Crystal record: Sc3SbGa4O12 (P2)

Sc3SbGa4O12 was built from BiGaO3 (Pcca) by replacing Bi by Sc, then replacing 25% of the Sc by Sb in an ordered pattern.

We optimised the atoms and lattice with plane-wave HSE06 in our DFT code, keeping the symmetry. For comparison we relaxed it with r2SCAN (our DFT code) and the machine-learned potential MACE-MPA-0+D3(BJ).

Computing times, on virtual CPUs of a shared AMD EPYC server
Method | k-points | One run
HSE06 (our DFT code) | 3×3×2 | 2.4 min on 1 CPU
r2SCAN (our DFT code) | 4×5×3 | 81 s on 1 CPU
mBJ (VASP) | 4×5×3 | not given
HSE06+BSE (VASP) | 5×5×3 | not given
MACE-MPA-0+D3(BJ) | n/a | under 1 s on 1 CPU
One run is the wall time to compute the 20-atom cell from scratch, at fixed geometry with those k-points, plus any analysis of its bands, orbitals and charges, which differs between methods. Semilocal runs correct the energies, forces and stresses of HSE06 (our DFT code) for a coarse k-mesh, and a single run's time leaves them out. The time of a method with +BSE in its name includes its semilocal bands and screening, but not the run whose gap it borrows.

Spin-orbit coupling is left out of the properties listed below, though the crystal holds Sb. The HSE06 k-mesh is coarse, which can put its gap about 0.05 eV off.

The crystal is monoclinic (P2). Its primitive cell in extended XYZ format, in Å:
20
Lattice="5.1622 -0.1236 0 -0.1186 4.9086 0 0 0 9.5453" pbc="T T T"
O 2.375 1.469 2.573
O 2.525 3.405 7.121
O 0.088 3.378 2.573
O 5.099 1.318 7.121
O 2.977 1.013 8.937
O 2.043 3.668 0.376
O 4.647 3.71 8.937
O 0.42 1.178 0.376
O 0.238 3.803 5.48
O 4.803 1.018 4.231
O 2.224 1.043 5.48
O 2.821 3.705 4.231
Ga 3.812 2.362 3.476
Ga 1.231 2.423 6.081
Ga 1.231 2.423 1.449
Ga 3.812 2.362 8.043
Sb 3.872 -0.093 0.873
Sc 1.291 -0.031 8.496
Sc 1.291 -0.031 3.901
Sc 3.872 -0.093 5.698

Sc has 6 O at 2.01 to 2.43 Å; Ga has 4 O at 1.80 to 1.93 Å; Sb has 4 O at 2.05 to 2.12 Å.

At 0 K, HSE06 finds no imaginary vibration at the zone centre.

Property | HSE06 | r2SCAN | MACE-MPA-0+D3(BJ)
Band gap (eV) | 3.79 | 3.03 | n/a
Formation energy (eV/atom) | −2.457 | −2.578 | −2.574
Volume per atom (Å³) | 12.09 | 12.02 | 12.12
Bulk modulus (GPa) | n/a | n/a | 107
Harmonic-mean electron mass (m_e) | n/a | 0.944 | n/a

In HSE06 the gap is indirect. Excitons were added by the Bethe-Salpeter equation (HSE06+BSE, in VASP), on r2SCAN bands moved rigidly to the gap of HSE06. In tests, such excitons' binding energies lay 10 to 90% above those of published calculations. The ions are held still. In a polar crystal their screening weakens the real binding, at times severalfold if it is well under 1 eV. The equation's k-mesh and limited bands can put its refractive index 5% off, or 10% near the absorption edge. HSE06's gap is often 1 to 3 eV too narrow in a wide-gap crystal, and about 1 eV in a thin film, which puts the excitons too low by as much, and an index up to 15% too high. In HSE06+BSE, the lowest direct exciton's binding energy is 0.62 eV, the lowest bright exciton's energy is 3.42 eV and the mean refractive index at 589 nm is 2.14. The binding energy counts from the smallest direct gap, and that exciton is bright.